Trigonal YCo12B6 from first principles

The starting structure is Materials Project mp-1188251.

VASP relaxed the atoms and the lattice in PBE, with PBE PAW potentials (B, Co, Y_sv), a 520 eV cutoff, Gaussian smearing of 0.1 eV and 5×5×5 k-points along the computed cell's own vectors. The spins are collinear and spin–orbit coupling is left out, so no moment has an orbital part. An atom's moment is the part within a sphere round it, so the atoms' moments needn't add up to the cell's. In a test, such moments on V to Ni lay typically 0.2 to 0.4 μB from measured ordered moments. In a test, a search of spin orders like the one below ended with antiparallel spins for three in four known antiferromagnets, and with parallel ones for seven in eight ferromagnets.

Computing times, on virtual CPUs of a shared Intel Xeon server
Method | k-points | Work | Runs | Total CPU time
PBE (VASP) | 5×5×5 | 1 cell of 19 atoms, relaxed | 4 | 81 min
A total includes any relaxation, mostly from another method's geometry, and further runs for band edges, spin states, other properties or references, whose cells and meshes can differ.

The PBE formation energy is against the pure elements, each relaxed by the same method, and has no fitted corrections. In a test on known compounds, such values lay typically 0.05 eV per atom from measured enthalpies, and over 0.18 in one case of ten. It doesn't show whether the crystal is stable against other compounds.

Net spin moment of the 19-atom cell: PBE gives 7.01 μB
Formation energy: PBE gives −0.352 eV/atom
Volume: PBE gives 9.89 Å³ per atom

In PBE the state given has parallel spins, and no gap or one of under 0.1 eV. Its spins started with sizes of 2.5 μB on Co. The crystal was first relaxed from a start with parallel spins, and two other patterns of signs were then tried at that geometry. The first state is the one given. The nearest other had no atom with a moment of 0.1 μB or more, with a net moment of 0.00 μB for this cell, and lay 29 meV per atom of Co above it. An order that wasn't tried may lie lower. The relaxation kept the symmetry of the atoms and their starting spins. Any distortions of under 0.02 Å were then averaged out.

The crystal is trigonal (R-3m). Its 19-atom cell in fractional coordinates:
a, b, c = 5.951, 5.951, 5.951 Å; α, β, γ = 104.03°, 104.03°, 104.03°
B 0.3225 0.7674 0.7674
B 0.7674 0.3225 0.7674
B 0.7674 0.7674 0.3225
B 0.6775 0.2326 0.2326
B 0.2326 0.6775 0.2326
B 0.2326 0.2326 0.6775
Co 0.8676 0.5 0.1324
Co 0.1324 0.8676 0.5
Co 0.5 0.1324 0.8676
Co 0.8676 0.1324 0.5
Co 0.5 0.8676 0.1324
Co 0.1324 0.5 0.8676
Co 0.8134 0.5438 0.5438
Co 0.5438 0.8134 0.5438
Co 0.5438 0.5438 0.8134
Co 0.1866 0.4562 0.4562
Co 0.4562 0.1866 0.4562
Co 0.4562 0.4562 0.1866
Y 0 0 0

Spin moments in μB, in the same order of atoms:
PBE: −0.04 −0.04 −0.04 −0.04 −0.04 −0.04 0.35 0.35 0.35 0.35 0.35 0.35 0.91 0.91 0.91 0.91 0.91 0.91 −0.09

The measured saturation moment per atom is 0.2837 μB (quoted by Vallet-Simond et al., 2024; it includes the orbital moment), while PBE gives 0.37 μB. The measured ordered moment of Co is 0.44 μB (quoted by Vallet-Simond et al., 2024; it includes the orbital moment), while PBE gives 0.91 μB.